Relaxed structures: Y2NiIn

The outermost plane of In on both faces of a (110) film of Y2NiIn was replaced by Mg, Al or Ga. The film has 12 atoms in its cell. They relaxed, at the in-plane lattice that an earlier step gave it.

A (110) film of Y2NiIn, about 7 Å thick (on the ordered crystal's own axes), relaxed in PBEsol:
12
Lattice="7.7462 0 0 0 4.7812 0 0 0 17.7809" pbc="T T F"
In 3.873 0 6.52
Y 1.678 2.391 6.463
Y 6.068 2.391 6.463
Ni 0 0 6.844
Y 1.666 0 8.89
Y 6.08 0 8.89
Ni 0 2.391 8.89
In 3.873 2.391 8.89
Ni 0 0 10.937
In 3.873 0 11.261
Y 1.678 2.391 11.318
Y 6.068 2.391 11.318

A (110) film of Y2NiIn, about 7 Å thick (on the ordered crystal's own axes), relaxed in r2SCAN:
12
Lattice="7.7462 0 0 0 4.7812 0 0 0 17.7809" pbc="T T F"
In 3.873 0 6.438
Y 1.696 2.391 6.391
Y 6.05 2.391 6.391
Ni 0 0 6.814
Y 1.67 0 8.89
Y 6.076 0 8.89
Ni 0 2.391 8.89
In 3.873 2.391 8.89
Ni 0 0 10.967
In 3.873 0 11.343
Y 1.696 2.391 11.39
Y 6.05 2.391 11.39

A (110) film of Y2NiIn, about 7 Å thick (on the ordered crystal's own axes), with Mg for the outermost In, relaxed in PBEsol:
12
Lattice="7.7462 0 0 0 4.7812 0 0 0 17.8562" pbc="T T F"
Mg 3.873 0 6.524
Y 1.605 2.391 6.534
Y 6.141 2.391 6.534
Ni 0 0 6.861
Y 1.656 0 8.928
Y 6.09 0 8.928
Ni 0 2.391 8.928
In 3.873 2.391 8.928
Ni 0 0 10.995
Mg 3.873 0 11.332
Y 1.605 2.391 11.323
Y 6.141 2.391 11.323

A (110) film of Y2NiIn, about 7 Å thick (on the ordered crystal's own axes), with Mg for the outermost In, relaxed in r2SCAN:
12
Lattice="7.7462 0 0 0 4.7812 0 0 0 17.8562" pbc="T T F"
Mg 3.873 0 6.482
Y 1.614 2.391 6.467
Y 6.132 2.391 6.467
Ni 0 0 6.824
Y 1.655 0 8.928
Y 6.092 0 8.928
Ni 0 2.391 8.928
In 3.873 2.391 8.928
Ni 0 0 11.033
Mg 3.873 0 11.374
Y 1.614 2.391 11.389
Y 6.132 2.391 11.389

A (110) film of Y2NiIn, about 7 Å thick (on the ordered crystal's own axes), with Al for the outermost In, relaxed in PBEsol:
12
Lattice="7.7462 0 0 0 4.7812 0 0 0 17.8562" pbc="T T F"
Y 1.693 2.391 6.516
Y 6.053 2.391 6.516
Al 3.873 0 6.745
Ni 0 0 6.876
Y 1.665 0 8.928
Y 6.082 0 8.928
Ni 0 2.391 8.928
In 3.873 2.391 8.928
Ni 0 0 10.98
Al 3.873 0 11.111
Y 1.693 2.391 11.34
Y 6.053 2.391 11.34

A (110) film of Y2NiIn, about 7 Å thick (on the ordered crystal's own axes), with Al for the outermost In, relaxed in r2SCAN:
12
Lattice="7.7462 0 0 0 4.7812 0 0 0 17.8562" pbc="T T F"
Y 1.718 2.391 6.451
Y 6.028 2.391 6.451
Al 3.873 0 6.677
Ni 0 0 6.853
Y 1.673 0 8.928
Y 6.073 0 8.928
Ni 0 2.391 8.928
In 3.873 2.391 8.928
Ni 0 0 11.003
Al 3.873 0 11.18
Y 1.718 2.391 11.405
Y 6.028 2.391 11.405

A (110) film of Y2NiIn, about 7 Å thick (on the ordered crystal's own axes), with Ga for the outermost In, relaxed in PBEsol:
12
Lattice="7.7462 0 0 0 4.7812 0 0 0 17.8562" pbc="T T F"
Y 1.719 2.391 6.523
Y 6.027 2.391 6.523
Ga 3.873 0 6.757
Ni 0 0 6.896
Y 1.684 0 8.928
Y 6.062 0 8.928
Ni 0 2.391 8.928
In 3.873 2.391 8.928
Ni 0 0 10.96
Ga 3.873 0 11.099
Y 1.719 2.391 11.333
Y 6.027 2.391 11.333

A (110) film of Y2NiIn, about 7 Å thick (on the ordered crystal's own axes), with Ga for the outermost In, relaxed in r2SCAN:
12
Lattice="7.7462 0 0 0 4.7812 0 0 0 17.8562" pbc="T T F"
Y 1.752 2.391 6.457
Y 5.994 2.391 6.457
Ga 3.873 0 6.68
Ni 0 0 6.876
Y 1.692 0 8.928
Y 6.054 0 8.928
Ni 0 2.391 8.928
In 3.873 2.391 8.928
Ni 0 0 10.981
Ga 3.873 0 11.177
Y 1.752 2.391 11.399
Y 5.994 2.391 11.399
